Relaxed structures: ScAlN2

One point defect at a time was put into ScAlN2: N vacancy (next to 1 Al and 3 Sc); Al interstitial; Cu interstitial. The perfect cell has 36 atoms. Its lattice was held, and the atoms relaxed.

A neutral N vacancy (next to 1 Al and 3 Sc) in ScAlN2 (P3m1), 36-atom cell, spin-polarized, relaxed in PBEsol (VASP):
{"group": "R3m", "cell": {"a": 9.981, "c": 15.353}, "sites": [["Al", "3a", 0, 0, 0.2215], ["Al", "3a", 0, 0, 0.5613], ["Al", "3a", 0, 0, 0.8898], ["Al", "18c", 0.0017, 0.3345, 0.5556], ["N", "3a", 0, 0, 0.099], ["N", "3a", 0, 0, 0.4359], ["N", "9b", 0.1069, 0.5535, 0.2535], ["N", "9b", 0.1102, 0.5551, 0.5873], ["N", "9b", 0.1108, 0.5554, 0.9187], ["N", "18c", 0.0006, 0.3293, 0.7653], ["Sc", "9b", 0.1059, 0.2117, 0.7276], ["Sc", "9b", 0.1102, 0.5551, 0.7273], ["Sc", "9b", 0.1106, 0.2211, 0.3927]]}

A neutral Al interstitial in ScAlN2 (P3m1), 36-atom cell, spin-polarized, relaxed in PBEsol (VASP):
37
Lattice="4.9906 2.8813 -5.1177 4.9906 -2.8813 5.1177 0 -5.7626 -5.1177" pbc="T T T"
Sc 4.96 -2.847 -7.788
N 4.788 -2.948 -5.566
Al 5.749 -1.373 -5.318
Al 1.654 -4.836 -5.138
Al 4.936 -4.816 -5.121
Al 8.335 -4.72 -5.081
Al 4.717 1.065 -5.141
Al 3.167 -2.017 -5.034
N 6.7 -1.905 -3.369
N 1.635 -4.76 -3.272
N 4.994 0.931 -3.281
N 4.966 -4.805 -3.247
N 8.282 -4.726 -3.212
N 3.209 -1.983 -3.175
Sc 3.293 -5.772 -2.682
Sc 6.644 -5.778 -2.732
Sc 4.982 -2.873 -2.736
Sc 3.265 -0.026 -2.722
Sc 6.633 0.015 -2.564
Sc 1.48 -2.878 -2.521
Sc 8.431 -2.967 -2.244
N 3.602 -5.872 -0.648
N 6.73 -5.865 -0.604
N 5.087 -2.864 -0.633
N 2.278 -3.257 -0.525
N 3.323 -0.035 -0.517
N 6.642 0.019 -0.412
Al 5.257 -4.843 -0.263
N 8.071 -2.932 -0.184
Al 3.472 -1.907 -0.072
Al 6.532 -1.908 0.078
Al 3.085 -4.542 0.554
N 4.73 -4.756 1.552
N 3.32 -1.987 1.835
N 6.522 -1.961 1.955
Sc 4.923 -2.965 2.605
N 4.931 -2.835 4.753

A neutral Cu interstitial in ScAlN2 (P3m1), 36-atom cell, spin-polarized, relaxed in PBEsol (VASP):
{"group": "R3m", "cell": {"a": 9.981, "c": 15.353}, "sites": [["Al", "9b", 0.09, 0.545, 0.4389], ["Al", "9b", 0.1092, 0.2183, 0.4474], ["Al", "9b", 0.1098, 0.5549, 0.7817], ["Cu", "3a", 0, 0, 0.8331], ["N", "9b", 0.1046, 0.5523, 0.3192], ["N", "9b", 0.1084, 0.5542, 0.6609], ["N", "9b", 0.11, 0.22, 0.3249], ["N", "9b", 0.2176, 0.1088, 0.1459], ["N", "9b", 0.2201, 0.4402, 0.4693], ["N", "9b", 0.2219, 0.1109, 0.4797], ["Sc", "9b", 0.2143, 0.1072, 0.9484], ["Sc", "9b", 0.2216, 0.4432, 0.2867], ["Sc", "9b", 0.2222, 0.4443, 0.9523]]}
